Relaxed structures: InGa2AlO6

Films of InGa2AlO6 with (11-20) faces were cut to different thicknesses. Each has the bulk's composition, and bare surfaces. Indices refer to the conventional cell of the ordered crystal (R-3). The in-plane lattice was held at the bulk's, and all atoms relaxed.

InGa2AlO6 (R-3), relaxed in HSE06:
{"group": "R-3", "cell": {"a": 5.156, "c": 13.644}, "sites": [["Al", "3b", 0, 0, 0.5], ["Ga", "6c", 0, 0, 0.2985], ["In", "3a", 0, 0, 0], ["O", "18f", 0.0094, 0.2967, 0.4124]]}

InGa2AlO6 (R-3), relaxed in r2SCAN+D4:
{"group": "R-3", "cell": {"a": 5.151, "c": 13.583}, "sites": [["Al", "3b", 0, 0, 0.5], ["Ga", "6c", 0, 0, 0.2973], ["In", "3a", 0, 0, 0], ["O", "18f", 0.0093, 0.7122, 0.413]]}

The (11-20) surface of InGa2AlO6 (R-3), 5.2 Å film, relaxed in HSE06:
20
Lattice="7.4922 -0.0016 0 -0.3936 5.4213 0 0 0 17.7351" pbc="T T F"
O 2.694 0.859 6.507
O 0.024 4.151 6.877
O 5.478 2.821 7.029
Ga 1.515 0.035 7.547
In 3.527 2.405 7.474
Ga 5.782 4.626 7.596
Al 7.269 2.642 7.878
O 7.136 0.843 8.068
O 1.572 2.71 8.382
O 4.091 4.579 8.407
O 6.557 3.551 9.328
O 1.977 0 9.353
O 3.905 1.866 9.667
Al 3.773 0.067 9.857
Ga 4.866 3.504 10.139
Ga 2.034 2.675 10.188
In 0.023 0.305 10.261
O 5.17 5.309 10.706
O 3.132 3.981 10.858
O 0.856 1.85 11.228

The (11-20) surface of InGa2AlO6 (R-3), 5.2 Å film, relaxed in PBEsol:
20
Lattice="7.5106 -0.0002 0 -0.3936 5.434 0 0 0 17.7351" pbc="T T F"
O 2.713 0.864 6.492
O 0.031 4.17 6.859
O 5.509 2.827 7.019
Ga 1.528 0.044 7.546
In 3.545 2.414 7.482
Ga 5.795 4.646 7.591
Al 7.289 2.656 7.873
O 7.154 0.85 8.066
O 1.575 2.719 8.375
O 4.089 4.578 8.395
O 6.586 3.573 9.34
O 1.59 5.432 9.36
O 3.916 1.867 9.669
Al 3.78 0.06 9.863
Ga 4.881 3.505 10.145
Ga 2.03 2.672 10.189
In 0.014 0.302 10.254
O 5.166 5.324 10.716
O 3.134 3.981 10.876
O 0.845 1.853 11.243

The (11-20) surface of InGa2AlO6 (R-3), 5.2 Å film, relaxed in r2SCAN:
20
Lattice="7.4964 0.0035 0 -0.3902 5.4221 0 0 0 17.7351" pbc="T T F"
O 2.697 0.867 6.498
O 0.032 4.155 6.873
O 5.494 2.824 7.027
Ga 1.522 0.04 7.543
In 3.529 2.422 7.476
Ga 5.785 4.639 7.585
Al 7.272 2.648 7.877
O 7.137 0.848 8.069
O 1.568 2.711 8.386
O 4.091 4.581 8.398
O 1.985 0.002 9.349
O 6.568 3.557 9.337
O 3.913 1.868 9.666
Al 3.777 0.068 9.858
Ga 2.031 2.673 10.192
Ga 4.874 3.499 10.151
In 0.024 0.291 10.259
O 5.165 5.315 10.709
O 3.131 3.98 10.863
O 0.856 1.846 11.237

The (11-20) surface of InGa2AlO6 (R-3), 5.2 Å film, relaxed in r2SCAN+D4:
20
Lattice="7.4751 0.0109 0 -0.3837 5.4033 0 0 0 17.7351" pbc="T T F"
O 2.697 0.856 6.5
O 0.035 4.138 6.865
O 5.481 2.818 7.023
Ga 1.523 0.03 7.546
In 3.521 2.415 7.475
Ga 5.769 4.633 7.582
Al 7.253 2.644 7.872
O 7.116 0.85 8.072
O 1.568 2.706 8.382
O 4.081 4.572 8.402
O 6.556 3.55 9.333
O 1.594 5.404 9.353
O 3.905 1.868 9.664
Al 3.768 0.074 9.863
Ga 2.023 2.677 10.189
Ga 4.868 3.489 10.153
In 0.025 0.292 10.26
O 5.156 5.304 10.713
O 3.127 3.972 10.87
O 0.849 1.851 11.235

The (11-20) surface of InGa2AlO6 (R-3), 7.8 Å film, relaxed in HSE06:
30
Lattice="7.4922 -0.0016 0 -0.3936 5.4213 0 0 0 20.32" pbc="T T F"
O 2.78 0.786 6.492
O 5.484 2.892 6.936
O 0.061 4.157 6.906
In 3.58 2.369 7.442
Ga 1.579 0.014 7.53
Ga 5.73 4.621 7.629
Al -0.191 2.637 7.856
O 7.082 0.836 8.079
O 1.595 2.642 8.369
O 4.139 4.486 8.649
O 6.556 3.557 9.275
O 1.971 0.097 9.38
O 4.035 1.723 9.447
Ga 2.166 2.197 10.102
In 0 0 10.16
Al 3.746 -0.001 10.16
Ga 4.933 3.222 10.217
O 3.063 3.697 10.873
O 5.127 5.322 10.94
O 0.543 1.863 11.045
O 2.959 0.934 11.671
O 5.503 2.777 11.951
O 0.017 4.584 12.241
Al -0.202 2.784 12.464
Ga 1.368 0.799 12.691
Ga 5.52 5.406 12.79
In 3.519 3.051 12.878
O 7.038 1.262 13.414
O 1.615 2.528 13.384
O 4.318 4.633 13.828

The (11-20) surface of InGa2AlO6 (R-3), 7.8 Å film, relaxed in PBEsol:
30
Lattice="7.5106 -0.0002 0 -0.3936 5.434 0 0 0 20.32" pbc="T T F"
O 2.789 0.815 6.474
O 5.522 2.897 6.919
O 0.07 4.185 6.882
In 3.597 2.4 7.446
Ga 1.579 0.045 7.525
Ga 5.747 4.643 7.619
Al -0.19 2.655 7.839
O 7.11 0.847 8.076
O 1.598 2.669 8.362
O 4.137 4.489 8.626
O 6.58 3.567 9.276
O 1.984 0.113 9.389
O 4.055 1.724 9.449
Ga 2.164 2.205 10.097
In 0 0 10.16
Al 3.755 0 10.16
Ga 4.953 3.229 10.223
O 3.062 3.71 10.871
O 5.133 5.32 10.931
O 0.537 1.867 11.044
O 2.98 0.945 11.694
O 5.519 2.765 11.958
O 0.007 4.587 12.244
Al 7.307 2.779 12.481
Ga 1.369 0.791 12.701
Ga 5.538 5.389 12.795
In 3.52 3.034 12.874
O 7.047 1.249 13.438
O 1.595 2.537 13.401
O 4.328 4.619 13.846

The (11-20) surface of InGa2AlO6 (R-3), 7.8 Å film, relaxed in r2SCAN:
30
Lattice="7.4964 0.0035 0 -0.3902 5.4221 0 0 0 20.32" pbc="T T F"
O 2.8 0.794 6.494
O 5.505 2.902 6.926
O 0.075 4.169 6.899
In 3.584 2.401 7.445
Ga 1.605 0.006 7.532
Ga 5.737 4.641 7.62
Al 7.301 2.645 7.846
O 7.075 0.848 8.088
O 1.591 2.656 8.369
O 4.134 4.485 8.633
O 6.561 3.56 9.273
O 1.981 0.105 9.385
O 4.043 1.724 9.448
Ga 2.162 2.206 10.1
In 0 0 10.16
Al 3.748 0.002 10.16
Ga 4.944 3.22 10.22
O 3.064 3.702 10.872
O 5.125 5.32 10.935
O 0.545 1.865 11.047
O 2.972 0.941 11.687
O 5.515 2.769 11.95
O 0.031 4.578 12.232
Al -0.194 2.781 12.474
Ga 1.37 0.785 12.7
Ga 5.501 5.42 12.788
In 3.522 3.025 12.875
O 7.032 1.257 13.421
O 1.601 2.524 13.394
O 4.306 4.632 13.826

The (11-20) surface of InGa2AlO6 (R-3), 7.8 Å film, relaxed in r2SCAN+D4:
30
Lattice="7.4751 0.0109 0 -0.3837 5.4033 0 0 0 20.32" pbc="T T F"
O 2.815 0.775 6.502
O 5.495 2.899 6.925
O 0.078 4.155 6.897
In 3.579 2.395 7.447
Ga 1.241 5.384 7.538
Ga 5.72 4.638 7.623
Al 7.277 2.639 7.844
O 7.044 0.852 8.101
O 1.591 2.656 8.366
O 4.12 4.472 8.634
O 6.547 3.552 9.274
O 1.978 0.107 9.388
O 4.036 1.721 9.448
Ga 2.155 2.206 10.098
In 0 0 10.16
Al 3.738 0.005 10.16
Ga 4.936 3.208 10.222
O 3.056 3.693 10.872
O 5.114 5.307 10.932
O 0.544 1.862 11.046
O 2.971 0.942 11.686
O 5.501 2.758 11.954
O 0.047 4.562 12.219
Al -0.186 2.775 12.476
Ga 1.371 0.776 12.697
Ga 5.85 0.031 12.782
In 3.512 3.02 12.872
O 7.013 1.259 13.423
O 1.597 2.515 13.395
O 4.276 4.64 13.818

The (11-20) surface of InGa2AlO6 (R-3), 10.3 Å film, relaxed in HSE06:
40
Lattice="7.4922 -0.0016 0 -0.3936 5.4213 0 0 0 22.9048" pbc="T T F"
O 2.782 0.819 6.5
O 5.494 2.897 6.932
O 0.072 4.175 6.89
Ga 1.589 0.023 7.53
In 3.588 2.382 7.474
Ga 5.742 4.631 7.626
Al 7.291 2.647 7.833
O 7.082 0.846 8.083
O 1.577 2.662 8.378
O 4.129 4.478 8.632
O 6.564 3.573 9.249
O 1.991 0.138 9.381
O 4.05 1.725 9.476
Ga 2.085 2.212 10.113
In 0.011 0.034 10.165
Ga 4.948 3.251 10.181
Al 3.358 5.416 10.163
O 3.047 3.668 10.88
O 5.122 5.265 10.935
O 0.573 1.81 11.2
O 2.976 0.9 11.704
O 5.525 2.865 11.97
O 0.109 4.463 12.025
In 3.539 2.676 12.74
Al 7.29 2.714 12.742
Ga 5.699 4.879 12.724
Ga 1.465 0.498 12.792
O 6.992 0.983 13.429
O 1.558 2.572 13.524
O 4.084 4.557 13.656
O 6.519 3.652 14.273
O 1.972 0.048 14.527
O 3.959 1.863 14.822
Al 3.751 0.062 15.072
Ga 4.906 3.499 15.279
In 7.453 0.326 15.431
Ga 1.96 2.687 15.374
O 3.083 3.956 16.015
O 5.154 5.233 15.972
O 0.767 1.891 16.405

The (11-20) surface of InGa2AlO6 (R-3), 10.3 Å film, relaxed in PBEsol:
40
Lattice="7.5106 -0.0002 0 -0.3936 5.434 0 0 0 22.9048" pbc="T T F"
O 2.788 0.836 6.476
O 5.523 2.901 6.912
O 0.077 4.194 6.86
Ga 1.59 0.041 7.52
In 3.6 2.402 7.471
Ga 5.757 4.647 7.614
Al 7.314 2.662 7.817
O 7.112 0.853 8.074
O 1.582 2.688 8.37
O 4.13 4.482 8.615
O 6.59 3.582 9.248
O 2.001 0.147 9.381
O 4.072 1.724 9.469
Ga 2.089 2.215 10.109
In 0.012 0.036 10.162
Ga 4.968 3.254 10.179
Al 3.367 5.427 10.159
O 3.053 3.68 10.878
O 5.132 5.281 10.927
O 0.569 1.819 11.202
O 2.99 0.898 11.703
O 5.544 2.87 11.978
O 0.112 4.471 12.027
In 3.547 2.681 12.743
Al 7.308 2.723 12.746
Ga 5.708 4.897 12.726
Ga 1.47 0.502 12.796
O 6.997 0.993 13.436
O 1.557 2.569 13.524
O 4.085 4.569 13.657
O 6.545 3.669 14.289
O 1.976 0.029 14.535
O 3.957 1.864 14.831
Al 3.756 0.055 15.088
Ga 4.918 3.503 15.29
In 7.469 0.315 15.434
Ga 1.969 2.676 15.385
O 3.088 3.957 16.045
O 5.152 5.25 15.993
O 0.77 1.881 16.429

The (11-20) surface of InGa2AlO6 (R-3), 10.3 Å film, relaxed in r2SCAN:
40
Lattice="7.4964 0.0035 0 -0.3902 5.4221 0 0 0 22.9048" pbc="T T F"
O 2.819 0.797 6.504
O 5.507 2.91 6.918
O 0.082 4.18 6.88
In 3.593 2.396 7.474
Ga 1.241 5.408 7.532
Ga 5.744 4.647 7.62
Al 7.291 2.651 7.823
O 7.066 0.856 8.09
O 1.578 2.674 8.372
O 4.126 4.473 8.631
O 6.572 3.575 9.246
O 1.996 0.138 9.384
O 4.056 1.723 9.477
Ga 2.085 2.222 10.111
In 0.004 0.042 10.157
Ga 4.959 3.247 10.18
Al 3.362 5.417 10.17
O 3.049 3.67 10.885
O 5.122 5.274 10.937
O 0.573 1.82 11.195
O 2.98 0.893 11.71
O 5.537 2.865 11.968
O 0.114 4.464 12.02
In 3.55 2.67 12.748
Al 7.298 2.722 12.734
Ga 5.701 4.892 12.725
Ga 1.468 0.491 12.794
O 6.993 0.993 13.428
O 1.557 2.575 13.521
O 4.087 4.563 13.659
O 6.534 3.665 14.274
O 1.975 0.039 14.533
O 3.984 1.86 14.815
Al 3.759 0.066 15.082
Ga 4.916 3.491 15.285
In 7.456 0.32 15.431
Ga 1.921 2.727 15.373
O 3.081 3.955 16.025
O 5.152 5.229 15.987
O 0.734 1.915 16.401
